BaMgCO3F2 (P63/m)

This crystal was modelled from BaZnCO3F2 (P63/m) by replacing Zn by Mg.

The geometry is from r2SCAN (our DFT code, 500 eV cutoff) under symmetry constraints. Single-point runs followed with the hybrid HSE06 (our DFT code). Values from PBEsol (our DFT code) follow a separate relaxation.

Computing times, on virtual CPUs of a shared AMD EPYC server
Method | k-points | One run
r2SCAN (our DFT code) | 6×6×3 | 28 s on 1 CPU
PBEsol (our DFT code) | 6×6×3 | 24 s on 1 CPU
r2SCAN+D4 (our DFT code) | 6×6×3 | 21 s on 1 CPU
HSE03 (VASP) | 4×4×2 | not given
HSE06 (our DFT code) | 4×4×2 | 40 s on 1 CPU
HSE06+BSE (VASP) | 5×5×2 | not given
One run is the wall time to compute the 16-atom cell from scratch, at fixed geometry with those k-points, plus any analysis of its bands, orbitals and charges, which differs between methods. The time of a method with +BSE in its name includes its semilocal bands and screening, but not the run whose gap it borrows.

The formation energy's elemental references include diamond-cubic C.

Band gap (eV): r2SCAN gives 6.47, HSE06 gives 7.78, PBEsol gives 5.66
Formation energy (eV/atom): r2SCAN gives −2.972, PBEsol gives −2.787
Volume per atom (Å³): r2SCAN gives 12.46, PBEsol gives 12.28
Mean static permittivity: r2SCAN gives 9.8, PBEsol gives 12.0

In r2SCAN the gap is indirect; the valence edge is mainly O p; the conduction edge is mainly C p and O p. TASK in the program GPAW has no result, as it didn't converge within the allowed steps. Excitons were added by the Bethe-Salpeter equation (HSE06+BSE, in VASP), on PBEsol bands moved rigidly to the gap of HSE06. In tests, such excitons' binding energies lay up to 35% above those of published calculations. The ions are held still. In a polar crystal their screening weakens the real binding, at times severalfold if it is well under 1 eV. The equation's k-mesh and limited bands can put its refractive index 5% off, or 10% near the absorption edge. HSE06's gap is often 1 to 3 eV too narrow in a wide-gap crystal, and about 1 eV in a thin film, which puts the excitons too low by as much, and an index up to 15% too high. In HSE06+BSE, the lowest direct exciton's binding energy is 3.30 eV and the mean refractive index at 589 nm is 1.69. The binding energy counts from the smallest direct gap, and that exciton is dark or weak.

At 0 K, r2SCAN finds no imaginary vibration at the zone centre, though the machine-learned potential SevenNet-0 finds it unstable, with imaginary vibration in a supercell of 64 atoms (down to 39i cm⁻¹).

The crystal is hexagonal (P63/m). Its primitive cell in extended XYZ format, in Å:
16
Lattice="4.8551 0 0 -2.4275 4.2046 0 0 0 9.7688" pbc="T T T"
C 2.428 1.402 2.442
C 0 2.803 7.327
O 1.552 0.464 2.442
O 0.875 3.741 7.327
O 0.374 1.576 7.327
O 2.053 2.628 2.442
O 3.677 1.112 2.442
O -1.25 3.092 7.327
F 0 2.803 0.513
F 2.428 1.402 9.256
F 2.428 1.402 5.397
F 0 2.803 4.371
Mg 0 2.803 2.442
Mg 2.428 1.402 7.327
Ba 0 0 0
Ba 0 0 4.884